Relaxed structures: TaMo2N3

Biaxial strain was applied to TaMo2N3 in the (10-10) plane. Positive strain is tensile. The atoms and the rest of the lattice relaxed, so that the only stress is the imposed one.

TaMo2N3 (P-3m1), -1.5% biaxial strain in the (10-10) plane, relaxed in PBEsol:
{"group": "C2/m", "cell": {"a": 5.011, "b": 2.813, "c": 16.841, "beta": 90.07}, "sites": [["Mo", "2a", 0, 0, 0], ["Mo", "2c", 0, 0, 0.5], ["Mo", "4i", 0.0003, 0, 0.8365], ["N", "4i", 0.17, 0.5, 0.5833], ["N", "4i", 0.1703, 0.5, 0.9177], ["N", "4i", 0.1711, 0.5, 0.2475], ["Ta", "4i", 0, 0, 0.668]]}

TaMo2N3 (P-3m1), -0.75% biaxial strain in the (10-10) plane, relaxed in PBEsol:
{"group": "C2/m", "cell": {"a": 4.978, "b": 2.834, "c": 16.969, "beta": 90.04}, "sites": [["Mo", "2a", 0, 0, 0], ["Mo", "2c", 0, 0, 0.5], ["Mo", "4i", 0.0002, 0, 0.8365], ["N", "4i", 0.1682, 0.5, 0.5833], ["N", "4i", 0.1684, 0.5, 0.9177], ["N", "4i", 0.1689, 0.5, 0.2476], ["Ta", "4i", 0.0001, 0, 0.668]]}

TaMo2N3 (P-3m1), +0.75% biaxial strain in the (10-10) plane, relaxed in PBEsol:
{"group": "C2/m", "cell": {"a": 4.916, "b": 2.877, "c": 17.226, "beta": 90.03}, "sites": [["Mo", "2a", 0, 0, 0], ["Mo", "2c", 0, 0, 0.5], ["Mo", "4i", 0.0002, 0, 0.3364], ["N", "4i", 0.1646, 0.5, 0.2523], ["N", "4i", 0.1651, 0.5, 0.5825], ["N", "4i", 0.1653, 0.5, 0.9166], ["Ta", "4i", 0.0001, 0, 0.1681]]}

TaMo2N3 (P-3m1), +1.5% biaxial strain in the (10-10) plane, relaxed in PBEsol:
{"group": "C2/m", "cell": {"a": 4.889, "b": 2.898, "c": 17.354, "beta": 90.04}, "sites": [["Mo", "2a", 0, 0, 0], ["Mo", "2c", 0, 0, 0.5], ["Mo", "4i", 0.0001, 0, 0.8363], ["N", "4i", 0.1628, 0.5, 0.7522], ["N", "4i", 0.1637, 0.5, 0.0826], ["N", "4i", 0.1641, 0.5, 0.4167], ["Ta", "4i", 0.0001, 0, 0.6681]]}

TaMo2N3 (P-3m1), +1.5% biaxial strain in the (10-10) plane, other dimensions held, relaxed in PBEsol:
{"group": "C2/m", "cell": {"a": 4.946, "b": 2.898, "c": 17.354, "beta": 90.0}, "sites": [["Mo", "2a", 0, 0, 0], ["Mo", "2c", 0, 0, 0.5], ["Mo", "4i", 0.0001, 0, 0.8364], ["N", "4i", 0.1645, 0.5, 0.7521], ["N", "4i", 0.165, 0.5, 0.0826], ["N", "4i", 0.1653, 0.5, 0.4165], ["Ta", "4i", 0.0001, 0, 0.6681]]}
